Relaxed structures: Ca2IrCuN

In Ca2IrCuN, one Ir atom in 6 was replaced by Ru, Sn or Sb. All runs used one cell of 30 atoms, in which the atoms and the lattice relaxed.

Ca2IrCuN (P4/mmm), relaxed in HSE06:
{"group": "P4/mmm", "cell": {"a": 5.026, "c": 3.738}, "sites": [["Ca", "2e", 0, 0.5, 0.5], ["Cu", "1c", 0.5, 0.5, 0], ["Ir", "1a", 0, 0, 0], ["N", "1b", 0, 0, 0.5]]}

Ca2IrCuN (P4/mmm), relaxed in HISS:
{"group": "P4/mmm", "cell": {"a": 5.032, "c": 3.724}, "sites": [["Ca", "2e", 0, 0.5, 0.5], ["Cu", "1c", 0.5, 0.5, 0], ["Ir", "1a", 0, 0, 0], ["N", "1b", 0, 0, 0.5]]}

Ru substituting for Ir in Ca2IrCuN (P4/mmm), 1 in 6, relaxed in r2SCAN:
{"group": "I4/mmm", "cell": {"a": 7.043, "c": 22.51}, "sites": [["Ca", "8f", 0.25, 0.25, 0.25], ["Ca", "16m", 0.2491, 0.2491, 0.0831], ["Cu", "4c", 0, 0.5, 0], ["Cu", "8g", 0, 0.5, 0.167], ["Ir", "2b", 0, 0, 0.5], ["Ir", "4e", 0, 0, 0.1668], ["Ir", "4e", 0, 0, 0.3336], ["N", "4e", 0, 0, 0.0828], ["N", "4e", 0, 0, 0.2505], ["N", "4e", 0, 0, 0.4168], ["Ru", "2a", 0, 0, 0]]}

Ru substituting for Ir in Ca2IrCuN (P4/mmm), 1 in 6, relaxed in PBEsol:
{"group": "I4/mmm", "cell": {"a": 6.961, "c": 22.44}, "sites": [["Ca", "8f", 0.25, 0.25, 0.25], ["Ca", "16m", 0.2492, 0.2492, 0.0831], ["Cu", "4c", 0, 0.5, 0], ["Cu", "8g", 0, 0.5, 0.1669], ["Ir", "2b", 0, 0, 0.5], ["Ir", "4e", 0, 0, 0.1667], ["Ir", "4e", 0, 0, 0.3336], ["N", "4e", 0, 0, 0.0829], ["N", "4e", 0, 0, 0.2504], ["N", "4e", 0, 0, 0.4168], ["Ru", "2a", 0, 0, 0]]}

Ru substituting for Ir in Ca2IrCuN (P4/mmm), 1 in 6, relaxed in HSE06:
{"group": "I4/mmm", "cell": {"a": 7.109, "c": 22.426}, "sites": [["Ca", "8f", 0.25, 0.25, 0.25], ["Ca", "16m", 0.2489, 0.2489, 0.0832], ["Cu", "4c", 0, 0.5, 0], ["Cu", "8g", 0, 0.5, 0.1672], ["Ir", "2b", 0, 0, 0.5], ["Ir", "4e", 0, 0, 0.1668], ["Ir", "4e", 0, 0, 0.3337], ["N", "4e", 0, 0, 0.0823], ["N", "4e", 0, 0, 0.2507], ["N", "4e", 0, 0, 0.4168], ["Ru", "2a", 0, 0, 0]]}

Sn substituting for Ir in Ca2IrCuN (P4/mmm), 1 in 6, relaxed in r2SCAN:
{"group": "I4/mmm", "cell": {"a": 7.009, "c": 23.261}, "sites": [["Ca", "8f", 0.25, 0.25, 0.25], ["Ca", "16m", 0.25, 0.25, 0.0861], ["Cu", "4c", 0, 0.5, 0], ["Cu", "8g", 0, 0.5, 0.1681], ["Ir", "2b", 0, 0, 0.5], ["Ir", "4e", 0, 0, 0.1765], ["Ir", "4e", 0, 0, 0.3366], ["N", "4e", 0, 0, 0.0963], ["N", "4e", 0, 0, 0.2573], ["N", "4e", 0, 0, 0.4181], ["Sn", "2a", 0, 0, 0]]}

Sn substituting for Ir in Ca2IrCuN (P4/mmm), 1 in 6, relaxed in PBEsol:
{"group": "I4/mmm", "cell": {"a": 6.924, "c": 23.182}, "sites": [["Ca", "8f", 0.25, 0.25, 0.25], ["Ca", "16m", 0.2499, 0.2499, 0.0863], ["Cu", "4c", 0, 0.5, 0], ["Cu", "8g", 0, 0.5, 0.1685], ["Ir", "2b", 0, 0, 0.5], ["Ir", "4e", 0, 0, 0.1762], ["Ir", "4e", 0, 0, 0.3366], ["N", "4e", 0, 0, 0.0959], ["N", "4e", 0, 0, 0.2572], ["N", "4e", 0, 0, 0.4182], ["Sn", "2a", 0, 0, 0]]}

Sn substituting for Ir in Ca2IrCuN (P4/mmm), 1 in 6, relaxed in HSE06:
{"group": "I4/mmm", "cell": {"a": 7.073, "c": 23.219}, "sites": [["Ca", "8f", 0.25, 0.25, 0.25], ["Ca", "16m", 0.2499, 0.2499, 0.0856], ["Cu", "4c", 0, 0.5, 0], ["Cu", "8g", 0, 0.5, 0.1675], ["Ir", "2b", 0, 0, 0.5], ["Ir", "4e", 0, 0, 0.1773], ["Ir", "4e", 0, 0, 0.3367], ["N", "4e", 0, 0, 0.0974], ["N", "4e", 0, 0, 0.2578], ["N", "4e", 0, 0, 0.4179], ["Sn", "2a", 0, 0, 0]]}

Sb substituting for Ir in Ca2IrCuN (P4/mmm), 1 in 6, relaxed in r2SCAN:
{"group": "I4/mmm", "cell": {"a": 7.021, "c": 23.184}, "sites": [["Ca", "8f", 0.25, 0.25, 0.25], ["Ca", "16m", 0.2494, 0.2494, 0.4146], ["Cu", "4c", 0, 0.5, 0], ["Cu", "8g", 0, 0.5, 0.1677], ["Ir", "2b", 0, 0, 0.5], ["Ir", "4e", 0, 0, 0.1758], ["Ir", "4e", 0, 0, 0.3362], ["N", "4e", 0, 0, 0.0952], ["N", "4e", 0, 0, 0.2567], ["N", "4e", 0, 0, 0.4178], ["Sb", "2a", 0, 0, 0]]}

Sb substituting for Ir in Ca2IrCuN (P4/mmm), 1 in 6, relaxed in PBEsol:
{"group": "I4/mmm", "cell": {"a": 6.935, "c": 23.108}, "sites": [["Ca", "8f", 0.25, 0.25, 0.25], ["Ca", "16m", 0.2495, 0.2495, 0.4143], ["Cu", "4c", 0, 0.5, 0], ["Cu", "8g", 0, 0.5, 0.1681], ["Ir", "2b", 0, 0, 0.5], ["Ir", "4e", 0, 0, 0.1756], ["Ir", "4e", 0, 0, 0.3362], ["N", "4e", 0, 0, 0.0948], ["N", "4e", 0, 0, 0.2566], ["N", "4e", 0, 0, 0.4179], ["Sb", "2a", 0, 0, 0]]}

Sb substituting for Ir in Ca2IrCuN (P4/mmm), 1 in 6, relaxed in HSE06:
{"group": "I4/mmm", "cell": {"a": 7.082, "c": 23.138}, "sites": [["Ca", "8f", 0.25, 0.25, 0.25], ["Ca", "16m", 0.2494, 0.2494, 0.4151], ["Cu", "4c", 0, 0.5, 0], ["Cu", "8g", 0, 0.5, 0.167], ["Ir", "2b", 0, 0, 0.5], ["Ir", "4e", 0, 0, 0.1766], ["Ir", "4e", 0, 0, 0.3362], ["N", "4e", 0, 0, 0.0962], ["N", "4e", 0, 0, 0.2571], ["N", "4e", 0, 0, 0.4175], ["Sb", "2a", 0, 0, 0]]}

Sb substituting for Ir in Ca2IrCuN (P4/mmm), 1 in 6, relaxed in HISS:
{"group": "I4/mmm", "cell": {"a": 7.089, "c": 23.071}, "sites": [["Ca", "8f", 0.25, 0.25, 0.25], ["Ca", "16m", 0.2495, 0.2495, 0.4155], ["Cu", "4c", 0, 0.5, 0], ["Cu", "8g", 0, 0.5, 0.1665], ["Ir", "2b", 0, 0, 0.5], ["Ir", "4e", 0, 0, 0.1768], ["Ir", "4e", 0, 0, 0.3361], ["N", "4e", 0, 0, 0.0967], ["N", "4e", 0, 0, 0.2572], ["N", "4e", 0, 0, 0.4172], ["Sb", "2a", 0, 0, 0]]}
